Relaxed structures: Li2TaNbO6

Superlattices of Li2TaNbO6 and Na2TaNbO6 were built with (0001) interfaces. Each has n planes of Li and then n of Na, and n was varied. Each stands free: its atoms and lattice relaxed, so the two kinds of layer share one in-plane lattice. The two pure crystals are given unstrained, in the same structure.

NaLiTaNbO6 (R3), 1 + 1 superlattice, relaxed in PBE (Quantum ESPRESSO):
{"group": "R3", "cell": {"a": 5.39, "c": 13.933}, "sites": [["Li", "3a", 0, 0, 0.2158], ["Na", "3a", 0, 0, 0.7386], ["Nb", "3a", 0, 0, 0.5028], ["O", "9b", 0.0028, 0.3968, 0.2653], ["O", "9b", 0.009, 0.5797, 0.7678], ["Ta", "3a", 0, 0, 0.9998]]}

NaLiTaNbO6 (R3), 2 + 2 superlattice, relaxed in PBE (Quantum ESPRESSO):
{"group": "R3", "cell": {"a": 5.394, "c": 27.833}, "sites": [["Li", "3a", 0, 0, 0.3917], ["Li", "3a", 0, 0, 0.6404], ["Na", "3a", 0, 0, 0.1313], ["Na", "3a", 0, 0, 0.8806], ["Nb", "3a", 0, 0, 0.2513], ["Nb", "3a", 0, 0, 0.7477], ["O", "9b", 0.0046, 0.605, 0.3662], ["O", "9b", 0.0048, 0.3969, 0.6176], ["O", "9b", 0.007, 0.4311, 0.116], ["O", "9b", 0.0083, 0.5805, 0.8674], ["Ta", "3a", 0, 0, 0.5001], ["Ta", "3a", 0, 0, 0.9985]]}
